Relaxed structures from a DFT study of Ge (Fd-3m) with Ga on 1.85% of the Ge sites (8.1×10²⁰ cm⁻³); periodic array of neutral dopants, at the undoped r2SCAN lattice

They can include metastable forms, forms that only their symmetry keeps from distorting, and reference structures, such as a clean host or a free molecule. Many lattices were held, and may come from another functional.

A doped cell (GaGe53), relaxed in r2SCAN on the undoped crystal's lattice:
{"group": "F-43m", "cell": {"a": 17.029}, "sites": [["Ga", "4c", 0.25, 0.25, 0.25], ["Ge", "4a", 0, 0, 0], ["Ge", "16e", 0.0832, 0.0832, 0.5832], ["Ge", "16e", 0.0834, 0.0834, 0.9166], ["Ge", "16e", 0.1667, 0.1667, 0.6667], ["Ge", "16e", 0.1677, 0.1677, 0.3323], ["Ge", "24f", 0, 0, 0.333], ["Ge", "24g", 0.083, 0.25, 0.75], ["Ge", "48h", 0.0006, 0.1666, 0.1666], ["Ge", "48h", 0.0837, 0.0837, 0.2511]]}
